Trigonal TiTaW2 from first principles

The starting structure is that of Ti (P6/mmm), with 1/2 of the Ti replaced by W and 1/4 of the Ti replaced by Ta in one ordered arrangement.

How was it computed?
r2SCAN: meta-GGA DFT (VASP), gave the structure
SevenNet-0: machine-learned potential, relaxed for itself

Computing times, on virtual CPUs of a shared server
Method | k-points | One run
r2SCAN (VASP) | 9×9×3 | not given
r2SCAN (GPAW) | 9×9×3 | 6.8 min on 8 CPUs
MS2 (VASP) | 9×9×3 | not given
SevenNet-0 | n/a | under 1 s on 1 CPU
One run is the wall time to compute the 12-atom cell from scratch, at fixed geometry with those k-points, plus any analysis of its bands, orbitals and charges, which differs between methods.

The density of states is a broadened average over interpolated bands, and can be 20% or more from the value at the Fermi level itself. The k-mesh alone can make changes of about 3% in the density of states, so its trend here is hardly resolved.

Where are the atoms?
The crystal is trigonal (P-3m1). Its primitive cell in POSCAR format:
TiTaW2
1.0
4.5368 0 0
-2.2684 3.929 0
0 0 11.1058
Ti Ta W
3 3 6
Direct
0.3333 0.6667 0.0833
0 0 0.5029
0.6667 0.3333 0.6638
0 0 0.2454
0.3333 0.6667 0.5833
0.6667 0.3333 0.9212
0 0 0.9965
0.6667 0.3333 0.1702
0.3333 0.6667 0.3386
0.6667 0.3333 0.4114
0 0 0.7553
0.3333 0.6667 0.828

What does the calculation predict?
Method | Formation energy (eV/atom) | Bulk modulus (GPa) | Density of states within 0.4 eV of E_F (states/eV per atom)
r2SCAN | −0.024 | n/a | 0.98
SevenNet-0 | −0.233 | 226 | n/a

What is known of its stability?
At 0 K, SevenNet-0 finds no imaginary vibration in a supercell of 48 atoms.